K2InYI6 (R3)

K2InYI6 was built from Rb2InBiI6 (R3) by replacing Rb by K, then replacing Bi by Y.

The geometry is from HSE06 (VASP, 450 eV cutoff) under symmetry constraints. Values from r2SCAN (VASP) and the machine-learned potential PET-OMAD-S follow a separate relaxation.

Computing times, on virtual CPUs of a shared Intel Xeon server
Method | k-points | One run
HSE06 (VASP) | 2×2×2 | 9.9 min on 4 CPUs
r2SCAN (VASP) | 4×4×4 | 4.3 min on 2 CPUs
rSCAN (VASP) | 4×4×4 | 16 min on 1 CPU
revM06 (VASP) | 2×2×2 | 4.8 min on 6 CPUs
PET-OMAD-S | n/a | under 1 s on 1 CPU
One run is the wall time to compute the 10-atom cell from scratch, at fixed geometry with those k-points, plus any analysis of its bands, orbitals and charges, which differs between methods. Semilocal runs correct the energies, forces and stresses of HSE06 (VASP) for a coarse k-mesh, and a single run's time leaves them out.

Spin-orbit coupling is left out of the properties listed below, though the crystal holds I. The formation energy's elemental references include the I2 molecule. The HSE06 k-mesh is coarse, which can put its gap about 0.05 eV off.

The crystal is trigonal (R3). Its primitive cell in extended XYZ format, in Å:
10
Lattice="4.3117 2.4894 7.4581 -4.3117 2.4894 7.4581 0 -4.9788 7.4581" pbc="T T T"
K 0 0 22.07
K 0 0 11.12
In 0 0 17.556
I 3.355 0.157 12.327
I -1.541 -2.984 12.327
I -1.813 2.826 12.327
I 1.395 -1.986 8.394
I -2.417 -0.215 8.394
I 1.023 2.201 8.394
Y 0 0 6.544

Band gap (eV): HSE06 gives 3.45, r2SCAN gives 2.87
Formation energy (eV/atom): HSE06 gives −1.474, r2SCAN gives −1.577, PET-OMAD-S gives −1.367
Volume per atom (Å³): HSE06 gives 48.03, r2SCAN gives 47.12, PET-OMAD-S gives 44.60
Bulk modulus (GPa): PET-OMAD-S gives 12
Harmonic-mean electron mass (m_e): HSE06 gives 0.744, r2SCAN gives 0.794
Harmonic-mean hole mass (m_e): HSE06 gives 1.17, r2SCAN gives 1.17

In HSE06 the gap is indirect; the valence edge is mainly I p and In s; the conduction edge is mainly Y d. revM06 typically makes a semiconductor's gap 1.3 eV too wide. The hybrid revM06 in the program VASP disagrees on the band gap, giving 5.00 eV.

At 0 K, PET-OMAD-S finds no imaginary vibration in a supercell of 80 atoms.